Relaxed structures: BN

Films of BN with (10-10) faces were cut to different thicknesses. Each has the bulk's composition, and bare surfaces. The in-plane lattice was held at the bulk's, and all atoms relaxed.

The (10-10) surface of BN (P63mc), 6.6 Å film, relaxed in PBE (VASP):
12
Lattice="2.5552 0 0 0 4.2253 0 0 0 18.1593" pbc="T T F"
N 0 0.524 5.116
B 0 1.947 5.116
N 1.278 2.636 5.115
B 1.278 4.06 5.116
B 0 0.089 9.079
N 1.278 0.778 9.078
B 1.278 2.202 9.08
N 0 2.891 9.081
N 0 0.524 13.044
B 0 1.947 13.043
N 1.278 2.636 13.043
B 1.278 4.06 13.044

The (10-10) surface of BN (P63mc), 8.8 Å film, relaxed in PBE (VASP):
16
Lattice="2.5552 0 0 0 4.2253 0 0 0 20.3704" pbc="T T F"
N 1.278 2.716 6.556
B 1.278 4.1 6.722
N 0 0.559 7.136
B 0 2.138 7.122
N 0 2.645 8.727
B 0 4.205 8.736
N 1.278 0.532 9.427
B 1.278 2.118 9.435
B 1.278 0.005 10.936
N 1.278 2.645 10.943
N 0 0.532 11.644
B 0 2.093 11.635
B 0 0.026 13.248
N 0 2.671 13.235
B 1.278 1.988 13.648
N 1.278 0.604 13.815
